Crystal record: Hf3Zr2In3 (Immm)

Hf3Zr2In3 was derived from Hf3Ti2In3 (Immm) by replacing Ti by Zr.

How was it computed?
We optimised the atoms and lattice with plane-wave r2SCAN, keeping the symmetry. For comparison we relaxed it with the hybrid HSE06 and PBEsol.

Computing times, on virtual CPUs of a shared AMD EPYC server
Method | k-points | One run
r2SCAN | 9×9×9 | 2.5 min on 1 CPU
PBEsol | 9×9×9 | 92 s on 1 CPU
r2SCAN (second run) | 9×9×9 | 97 s on 4 CPUs
HSE06 | 7×7×7 | 52 s on 12 CPUs
HSE03 | 7×7×7 | 41 s on 12 CPUs
One run is the wall time to compute the 8-atom cell from scratch, at fixed geometry with those k-points, plus any analysis of its bands, orbitals and charges, which differs between methods.

HSE06 tends to make a metal's bands too wide and its moments too large, so a GGA is often nearer to measurement. The density of states is a broadened average over interpolated bands, and can be 20% or more from the value at the Fermi level itself.

Where are the atoms?
The crystal is orthorhombic, Immm (No. 71), with a = 4.330 Å, b = 4.364 Å, c = 18.534 Å. Its sites are Zr 4i (0, 0, 0.2478); In 2c (0, 0, 1/2), 4j (1/2, 0, 0.1267); Hf 2a (0, 0, 0), 4j (0, 1/2, 0.1215).

What does the calculation predict?
Property | Method and value
Formation energy (eV/atom) | r2SCAN gives −0.263, HSE06 gives −0.241, PBEsol gives −0.240
Volume per atom (Å³) | r2SCAN gives 21.89, HSE06 gives 21.98, PBEsol gives 21.26
Bulk modulus (GPa) | r2SCAN gives 106, HSE06 gives 106, PBEsol gives 109
Density of states at E_F (states/eV per atom) | r2SCAN gives 0.71, HSE06 gives 0.55, PBEsol gives 0.79
Shear modulus (GPa) | r2SCAN gives 48, HSE06 gives 50, PBEsol gives 47
Debye temperature from elasticity (K) | r2SCAN gives 260, HSE06 gives 265, PBEsol gives 256

It has no band gap in r2SCAN, and the states at the Fermi level are mainly Hf d and Zr d. It has none in HSE06 or HSE03 either.

What is known of its stability?
At 0 K, PBEsol finds no imaginary vibration at the zone centre.